Relaxed structures: InAl3As3Sb

In InAl3As3Sb, every Sb atom was replaced by P or Bi. Each began in the structure of InAl3As3Sb, and the atoms and the lattice relaxed within its symmetry.

InAl3As3Sb (Amm2), relaxed in PBEsol (VASP):
{"group": "Amm2", "cell": {"a": 4.175, "b": 8.352, "c": 11.797}, "sites": [["Al", "2b", 0.5, 0, 0.4899], ["Al", "4d", 0, 0.2404, 0.2547], ["As", "2a", 0, 0, 0.135], ["As", "4e", 0.5, 0.2413, 0.3699], ["In", "2b", 0.5, 0, 0.0003], ["Sb", "2a", 0, 0, 0.6255]]}

InAl3As3P (Amm2), relaxed in HSE06 (VASP):
{"group": "Amm2", "cell": {"a": 4.048, "b": 8.102, "c": 11.459}, "sites": [["Al", "2b", 0.5, 0, 0.5043], ["Al", "4d", 0, 0.2444, 0.7481], ["As", "2a", 0, 0, 0.1365], ["As", "4e", 0.5, 0.239, 0.3696], ["In", "2b", 0.5, 0, 0.999], ["P", "2a", 0, 0, 0.6248]]}

InAl3As3P (Amm2), relaxed in PBEsol (VASP):
{"group": "Amm2", "cell": {"a": 4.051, "b": 8.101, "c": 11.438}, "sites": [["Al", "2b", 0.5, 0, 0.5047], ["Al", "4d", 0, 0.2437, 0.748], ["As", "2a", 0, 0, 0.1367], ["As", "4e", 0.5, 0.2389, 0.3695], ["In", "2b", 0.5, 0, 0.999], ["P", "2a", 0, 0, 0.6246]]}

InAl3As3P (Amm2), relaxed in r2SCAN (VASP):
{"group": "Amm2", "cell": {"a": 4.051, "b": 8.105, "c": 11.454}, "sites": [["Al", "2b", 0.5, 0, 0.5044], ["Al", "4d", 0, 0.2445, 0.7481], ["As", "2a", 0, 0, 0.1368], ["As", "4e", 0.5, 0.2387, 0.3694], ["In", "2b", 0.5, 0, 0.9989], ["P", "2a", 0, 0, 0.6249]]}

InAl3As3Bi (Amm2), relaxed in PBEsol (VASP):
{"group": "Amm2", "cell": {"a": 4.197, "b": 8.417, "c": 11.899}, "sites": [["Al", "2b", 0.5, 0, 0.4863], ["Al", "4d", 0, 0.2368, 0.2561], ["As", "2a", 0, 0, 0.1348], ["As", "4e", 0.5, 0.2417, 0.37], ["Bi", "2a", 0, 0, 0.6263], ["In", "2b", 0.5, 0, 0.0005]]}

InAl3As3Bi (Amm2), relaxed in r2SCAN (VASP):
{"group": "Amm2", "cell": {"a": 4.202, "b": 8.418, "c": 11.906}, "sites": [["Al", "2b", 0.5, 0, 0.4866], ["Al", "4d", 0, 0.2371, 0.256], ["As", "2a", 0, 0, 0.1354], ["As", "4e", 0.5, 0.241, 0.3697], ["Bi", "2a", 0, 0, 0.6258], ["In", "2b", 0.5, 0, 0.0006]]}
